Relaxed structures: GeSnS2Se2

Biaxial strain was applied to a sheet of GeSnS2Se2 in its plane. Positive strain is tensile. Only the atoms relaxed in the strained cells.

A sheet of GeSnS2Se2, relaxed in PBE+D3(BJ) (VASP):
6
Lattice="6.2822 0 0 0 3.6272 0 0 0 16.2238" pbc="T T F"
Se 5.138 1.814 6.503
S 2.16 0 6.716
Sn 0 0 8.112
Ge 3.141 1.814 8.112
S 4.122 0 9.508
Se 1.145 1.814 9.721

A sheet of GeSnS2Se2, relaxed in PBE (SIESTA):
6
Lattice="6.399 0 0 0 3.6997 0 0 0 16.2238" pbc="T T F"
Se 5.238 1.85 6.486
S 2.195 0 6.702
Sn 0 0 8.112
Ge 3.2 1.85 8.112
S 4.204 0 9.522
Se 1.161 1.85 9.738

A sheet of GeSnS2Se2, -2.4% biaxial strain in its plane, relaxed in PBEsol (GPAW):
6
Lattice="6.0929 0 0 0 3.5166 0 0 0 16.2238" pbc="T T F"
Se 4.982 1.758 6.487
S 2.1 0 6.704
Sn 0 0 8.112
Ge 3.046 1.758 8.112
S 3.993 0 9.519
Se 1.111 1.758 9.736

A sheet of GeSnS2Se2, -2.4% biaxial strain in its plane, relaxed in PBE+D3(BJ) (VASP):
6
Lattice="6.1317 0 0 0 3.5403 0 0 0 16.2238" pbc="T T F"
Se 5.018 1.77 6.473
S 2.111 0 6.695
Sn 0 0 8.112
Ge 3.066 1.77 8.112
S 4.021 0 9.529
Se 1.113 1.77 9.751

A sheet of GeSnS2Se2, -1.2% biaxial strain in its plane, relaxed in PBEsol (GPAW):
6
Lattice="6.1678 0 0 0 3.5598 0 0 0 16.2238" pbc="T T F"
Se 5.041 1.78 6.502
S 2.126 0 6.715
Sn 0 0 8.112
Ge 3.084 1.78 8.112
S 4.042 0 9.509
Se 1.126 1.78 9.721

A sheet of GeSnS2Se2, -1.2% biaxial strain in its plane, relaxed in PBE+D3(BJ) (VASP):
6
Lattice="6.2071 0 0 0 3.5838 0 0 0 16.2238" pbc="T T F"
Se 5.078 1.792 6.488
S 2.136 0 6.706
Sn 0 0 8.112
Ge 3.104 1.792 8.112
S 4.071 0 9.518
Se 1.129 1.792 9.736

A sheet of GeSnS2Se2, +1.2% biaxial strain in its plane, relaxed in PBEsol (GPAW):
6
Lattice="6.3176 0 0 0 3.6463 0 0 0 16.2238" pbc="T T F"
Se 5.16 1.823 6.533
S 2.176 0 6.737
Sn 0 0 8.112
Ge 3.159 1.823 8.112
S 4.142 0 9.487
Se 1.157 1.823 9.691

A sheet of GeSnS2Se2, +1.2% biaxial strain in its plane, relaxed in PBE+D3(BJ) (VASP):
6
Lattice="6.3578 0 0 0 3.6709 0 0 0 16.2238" pbc="T T F"
Se 5.198 1.835 6.517
S 2.185 0 6.727
Sn 0 0 8.112
Ge 3.179 1.835 8.112
S 4.172 0 9.497
Se 1.16 1.835 9.706

A sheet of GeSnS2Se2, +2.4% biaxial strain in its plane, relaxed in PBEsol (GPAW):
6
Lattice="6.3925 0 0 0 3.6895 0 0 0 16.2238" pbc="T T F"
Se 5.221 1.845 6.548
S 2.201 0 6.749
Sn 0 0 8.112
Ge 3.196 1.845 8.112
S 4.192 0 9.475
Se 1.172 1.845 9.676

A sheet of GeSnS2Se2, +2.4% biaxial strain in its plane, relaxed in PBE+D3(BJ) (VASP):
6
Lattice="6.4332 0 0 0 3.7144 0 0 0 16.2238" pbc="T T F"
Se 5.259 1.857 6.532
S 2.21 0 6.739
Sn 0 0 8.112
Ge 3.217 1.857 8.112
S 4.223 0 9.485
Se 1.174 1.857 9.691

A sheet of GeSnS2Se2, +2.4% biaxial strain in its plane, relaxed in r2SCAN (GPAW):
6
Lattice="6.4418 0 0 0 3.7194 0 0 0 16.2238" pbc="T T F"
Se 5.264 1.86 6.56
S 2.213 0 6.759
Sn 0 0 8.112
Ge 3.221 1.86 8.112
S 4.229 0 9.465
Se 1.178 1.86 9.664

A sheet of GeSnS2Se2, +2.4% biaxial strain in its plane, relaxed in PBE (SIESTA):
6
Lattice="6.5537 0 0 0 3.7886 0 0 0 16.2238" pbc="T T F"
Se 5.362 1.894 6.515
S 2.246 0 6.723
Sn 0 0 8.112
Ge 3.277 1.894 8.112
S 4.307 0 9.501
Se 1.192 1.894 9.709
